Orthorhombic V2OTeI2 from first principles

This crystal was built from Cr2OSBr2 (Pmm2; itself made from CrSBr by substitution) by replacing Br by I, then replacing S by Te, then replacing Cr by V.

Structure relaxed by r2SCAN+rVV10 in the program VASP.

Computing times, on virtual CPUs of a shared Intel Xeon server
Method | k-points | One run
r2SCAN+rVV10 (VASP) | 11×7×5 | 4.2 min on 4 CPUs
r2SCAN (VASP) | 11×7×5 | 7.2 min on 1 CPU
One run is the wall time to compute the 6-atom cell from scratch, at fixed geometry with those k-points, plus any analysis of its bands, orbitals and charges, which differs between methods.

An atom moved by 1.2 Å as the cell relaxed, so its bonds may not be those that it was built with. The cell's proportions changed by 52% as it relaxed. To within 0.02 Å, the relaxed crystal has the higher symmetry P4mm. A machine-learned potential finds that this structure, once disturbed, distorts and gains at least 87 meV per atom. In a test of crystals so near a higher symmetry, about one in twenty had stopped over 1 meV per atom short of its minimum. The formation energy's elemental references include the I2 molecule. The density of states is a broadened average over interpolated bands, and can be 20% or more from the value at the Fermi level itself.

Orthorhombic, Pmm2 (No. 25), with a = 3.854 Å, b = 3.873 Å, c = 9.228 Å
O 1a (0, 0, 0.897)
Te 1d (1/2, 1/2, 0.136)
V 1b (0, 1/2, 0.925), 1c (1/2, 0, 0.925)
I 1a (0, 0, 0.416), 1d (1/2, 1/2, 0.702)

Property | r2SCAN+rVV10
Formation energy (eV/atom) | −1.037
Volume per atom (Å³) | 22.96
Density of states at E_F (states/eV per atom) | 0.91

It has no band gap in r2SCAN+rVV10, and the states at the Fermi level are mainly V d and I p.